Relaxed structures: GeSb2Se2Te2

One point defect at a time was put into GeSb2Se2Te2: Ge-on-Se antisite (next to 3 Sb); Sb vacancy (next to 3 Se and 3 Te); Te vacancy (next to 3 Ge and 3 Sb). The perfect cell has 28 atoms. Its lattice was held, and the atoms relaxed.

A neutral Ge-on-Se antisite (next to 3 Sb) in GeSb2Se2Te2 (R3m), 28-atom cell, relaxed in rev-vdW-DF2 (VASP):
{"group": "R3m", "cell": {"a": 8.293, "c": 40.156}, "sites": [["Ge", "3a", 0, 0, 0.0591], ["Ge", "3a", 0, 0, 0.646], ["Ge", "9b", 0.0013, 0.5007, 0.0649], ["Sb", "3a", 0, 0, 0.4889], ["Sb", "3a", 0, 0, 0.9274], ["Sb", "9b", 0.0011, 0.5006, 0.5001], ["Sb", "9b", 0.17, 0.34, 0.2724], ["Se", "3a", 0, 0, 0.3675], ["Se", "9b", 0.0064, 0.5032, 0.365], ["Se", "9b", 0.1671, 0.3343, 0.971], ["Te", "3a", 0, 0, 0.2138], ["Te", "3a", 0, 0, 0.7856], ["Te", "9b", 0.0075, 0.5038, 0.2138], ["Te", "9b", 0.0112, 0.5056, 0.7832]]}

A neutral Sb vacancy (next to 3 Se and 3 Te) in GeSb2Se2Te2 (R3m), 28-atom cell, relaxed in rev-vdW-DF2 (VASP):
{"group": "R3m", "cell": {"a": 8.293, "c": 40.156}, "sites": [["Ge", "3a", 0, 0, 0.5657], ["Ge", "9b", 0.0027, 0.5013, 0.563], ["Sb", "3a", 0, 0, 0.0046], ["Sb", "9b", 0.0006, 0.5003, 0.9968], ["Sb", "9b", 0.012, 0.506, 0.4371], ["Se", "3a", 0, 0, 0.1398], ["Se", "3a", 0, 0, 0.8646], ["Se", "9b", 0.0003, 0.5001, 0.1366], ["Se", "9b", 0.1667, 0.3334, 0.1991], ["Te", "3a", 0, 0, 0.2838], ["Te", "3a", 0, 0, 0.7145], ["Te", "9b", 0.1697, 0.3394, 0.6182], ["Te", "9b", 0.1724, 0.3448, 0.0469]]}

A neutral Te vacancy (next to 3 Ge and 3 Sb) in GeSb2Se2Te2 (R3m), 28-atom cell, relaxed in rev-vdW-DF2 (VASP):
{"group": "R3m", "cell": {"a": 8.293, "c": 40.156}, "sites": [["Ge", "3a", 0, 0, 0.0634], ["Ge", "9b", 0.0031, 0.5015, 0.065], ["Sb", "3a", 0, 0, 0.4934], ["Sb", "3a", 0, 0, 0.9316], ["Sb", "9b", 0.0048, 0.5024, 0.9341], ["Sb", "9b", 0.0266, 0.5133, 0.4982], ["Se", "3a", 0, 0, 0.3675], ["Se", "3a", 0, 0, 0.6367], ["Se", "9b", 0.0006, 0.5003, 0.6374], ["Se", "9b", 0.1671, 0.3341, 0.7007], ["Te", "3a", 0, 0, 0.2104], ["Te", "9b", 0.0042, 0.5021, 0.2153], ["Te", "9b", 0.0075, 0.5038, 0.7865]]}
